Computed properties of K2MoBr5I (I4mm)

K2MoBr5I was built from Rb2MoBr5I (I4mm) by replacing Rb by K.

The geometry is from r2SCAN (VASP, 450 eV cutoff) under symmetry constraints. Values from PBEsol (GPAW) and the machine-learned potential SevenNet-l3i5 follow a separate relaxation.

Computing times, on virtual CPUs of a shared Intel Xeon server
Method | k-points | One run
r2SCAN (VASP) | 6×6×6 | not given
r2SCAN (GPAW) | 6×6×6 | 12 min on 8 CPUs
PBEsol (GPAW) | 6×6×6 | 3.9 min on 6 CPUs
mBEEF (VASP) | 6×6×6 | not given
HSE06 (VASP) | 4×4×4 | not given
SevenNet-l3i5 | n/a | under 1 s on 1 CPU
PBEsol+DMFT (w2dynamics) | 6×6×6 | not given
One run is the wall time to compute the 9-atom cell from scratch, at fixed geometry with those k-points, plus any analysis of its bands, orbitals and charges, which differs between methods. DMFT's k-points and times are for primitive cells, which can have fewer atoms, and one run covers its bands and all the iterations of its loop.

A machine-learned potential finds that this structure, once disturbed, distorts and gains at least 13 meV per atom. r2SCAN often misses the gap of magnetic compounds like this one. The formation energy's elemental references include the Br2 molecule and the I2 molecule. The density of states is a broadened average over interpolated bands, and can be 20% or more from the value at the Fermi level itself. Bulk K2MoBr5I was computed with parallel spins. At its relaxed geometry under PBEsol, one antiparallel start ends about 55 meV per magnetic atom higher, and no other order was tried.

The crystal is tetragonal (I4mm). Its primitive cell in POSCAR format:
K2MoBr5I
1.0
-3.6495 3.6495 5.719
3.6495 -3.6495 5.719
3.6495 3.6495 -5.719
Br K Mo I
5 2 1 1
Direct
0.017 0.017 0
0.4912 0.4912 0.4898
0.4912 0.0014 0
0.0014 0.0014 0.5102
0.0014 0.4912 0
0.519 0.019 0.5
0.019 0.519 0.5
0.2447 0.2447 0
0.4886 0.4886 0

Formation energy (eV/atom): r2SCAN gives −1.355, PBEsol gives −1.187, SevenNet-l3i5 gives −1.154
Spin moment per atom (μB): r2SCAN gives 0.22, PBEsol gives 0.22
Volume per atom (Å³): r2SCAN gives 33.85, PBEsol gives 31.65, SevenNet-l3i5 gives 34.97
Density of states at E_F (states/eV per atom): r2SCAN gives 0.28, PBEsol gives 0.54

It has no band gap in r2SCAN, and the states at the Fermi level are mainly Mo d and Br p. Dynamical mean-field theory (PBEsol+DMFT in w2dynamics; U = 3.7 eV and J = 0.53 eV on Mo d; a static U of 3 eV on Br p and 3 eV on I p) describes the paramagnet at 600 K. Such results depend on U and J, and some true Mott insulators stay metals. The paramagnet is a metal whose quasiparticles are damped, so its mass enhancement is rough. It has a mass enhancement of 3.3 and unscreened d moments of up to 1.9 μB.

At 0 K, SevenNet-l3i5 finds a vibration that is very soft or unstable.